Crystal record: Cs4Cl3Br (I4/mmm)

The starting structure is a calculated one from the Alexandria database (agm006010222).

VASP relaxed the cell in HSE06, with PBE PAW potentials (Cl, Br, Cs_sv), a 450 eV cutoff, Gaussian smearing of 0.02 eV, 25% exact exchange screened at 0.2 1/Å, Pulay mixing, and energies, forces and stresses corrected to twice the k-points along each axis by r2SCAN's change. That geometry also served for HLE17 (VASP). A copy was also relaxed with r2SCAN (VASP) and the machine-learned potential MACE-MPA-0.

Computing times, on virtual CPUs of a shared Intel Xeon server
Method | k-points | One run
HSE06 (VASP) | 2×2×2 | 5.1 min on 2 CPUs
r2SCAN (VASP) | 5×5×5 | 4.7 min on 2 CPUs
HLE17 (VASP) | 5×5×5 | 9.4 min on 1 CPU
revTPSS (VASP) | 5×5×5 | 9.9 min on 1 CPU
MACE-MPA-0 | n/a | under 1 s on 1 CPU
One run is the wall time to compute the 8-atom cell from scratch, at fixed geometry with those k-points, plus any analysis of its bands, orbitals and charges, which differs between methods. Semilocal runs correct the energies, forces and stresses of HSE06 (VASP) for a coarse k-mesh, and a single run's time leaves them out.

The formation energy's elemental references include the Br2 molecule. HLE17 is the meta-GGA TPSS with its exchange raised by a quarter and its correlation halved, for band gaps. The HSE06 k-mesh is coarse, which can put its gap about 0.05 eV off.

Property | Method and value
Band gap (eV) | HSE06 gives 5.72, r2SCAN gives 5.13, HLE17 gives 6.10
Formation energy (eV/atom) | HSE06 gives −2.045, r2SCAN gives −2.198, MACE-MPA-0 gives −2.026
Volume per atom (Å³) | HSE06 gives 45.16, r2SCAN gives 44.52, MACE-MPA-0 gives 45.17
Bulk modulus (GPa) | MACE-MPA-0 gives 13
Harmonic-mean electron mass (m_e) | r2SCAN gives 0.411, HLE17 gives 0.478
Shear modulus (GPa) | MACE-MPA-0 gives 5

In HSE06 the valence edge is mainly Br p; the conduction edge is mainly Cs s and Cl s.

At 0 K, PBEsol in the program GPAW finds no imaginary vibration at the zone centre.

data_Cs4Cl3Br
_symmetry_space_group_name_H-M 'I4/mmm'
_symmetry_Int_Tables_number 139
_cell_length_a 7.126
_cell_length_b 7.126
_cell_length_c 14.229
_cell_angle_alpha 90
_cell_angle_beta 90
_cell_angle_gamma 90
loop_
_atom_site_label
_atom_site_fract_x
_atom_site_fract_y
_atom_site_fract_z
Cl1 0 0 0.5
Cl2 0 0.5 0.25
Br1 0 0 0
Cs1 0 0.5 0
Cs2 0 0 0.2563